Ni2CuMg3 (P-3m1)

This crystal was built from Pd2CuAl3 (P-3m1) by replacing Pd by Ni, then replacing Al by Mg.

r2SCAN: meta-GGA DFT (our DFT code), gave the structure
HSE06: hybrid DFT (our DFT code), relaxed for itself
PBEsol: plane-wave DFT (our DFT code), relaxed for itself
RPA@r2SCAN: random-phase approximation (VASP), at the r2SCAN geometry

Computing times, on virtual CPUs of a shared AMD EPYC server
Method | k-points | One run
r2SCAN (our DFT code) | 11×11×8 | 65 s on 1 CPU
PBEsol (our DFT code) | 11×11×8 | 42 s on 1 CPU
SCAN (VASP) | 11×11×8 | not given
mBEEF (VASP) | 11×11×8 | not given
HSE06 (our DFT code) | 9×9×7 | 53 s on 6 CPUs
RPA@r2SCAN (VASP) | n/a | not given
PBEsol+DMFT (w2dynamics) | 12×12×8 | not given
One run is the wall time to compute the 6-atom cell from scratch, at fixed geometry with those k-points, plus any analysis of its bands, orbitals and charges, which differs between methods. The RPA's time for a cell covers about twenty starts of its program, on the primitive cell and several k-meshes, which count as one run. DMFT's k-points and times are for primitive cells, which can have fewer atoms, and one run covers its bands and all the iterations of its loop.

The properties listed below are for a state with no moment on Ni. The RPA's numerical error is about 5 meV per atom in a crystal with a clear gap and 15 in one without, or at times three times that, so it doesn't resolve smaller differences. Its formation energies count from magnetic elements whose own energies can be 0.1 to 0.2 eV per atom off. HSE06 tends to make a metal's bands too wide and its moments too large, so a GGA is often nearer to measurement. The density of states is a broadened average over interpolated bands, and can be 20% or more from the value at the Fermi level itself.

The crystal is trigonal (P-3m1). Its primitive cell in POSCAR format:
Ni2CuMg3
1.0
4.311 0 0
-2.1555 3.7335 0
0 0 5.2845
Mg Cu Ni
3 1 2
Direct
0 0 0.5
0.3333 0.6667 0.8284
0.6667 0.3333 0.1716
0 0 0
0.3333 0.6667 0.3339
0.6667 0.3333 0.6661

Formation energy (eV/atom): r2SCAN gives −0.064, HSE06 gives −0.120, PBEsol gives −0.078, RPA@r2SCAN gives −0.107
Volume per atom (Å³): r2SCAN gives 14.18, HSE06 gives 14.42, PBEsol gives 14.09
Bulk modulus (GPa): HSE06 gives 84, PBEsol gives 90
Density of states at E_F (states/eV per atom): r2SCAN gives 0.47, HSE06 gives 0.37, PBEsol gives 0.48
Shear modulus (GPa): PBEsol gives 36
Debye temperature from elasticity (K): PBEsol gives 370

It has no band gap in r2SCAN. It has none in HSE06 either. The force field EAM disagrees on the volume per atom, giving 16.87 Å³. Dynamical mean-field theory (PBEsol+DMFT in w2dynamics; U = 8.5 eV and J = 0.93 eV on Ni d) describes the paramagnet at 600 K. Such results depend on U and J. The paramagnet is a Fermi liquid. It has a mass enhancement of 1.2 and no large unscreened d moment.

At 0 K, r2SCAN finds no imaginary vibration at the zone centre.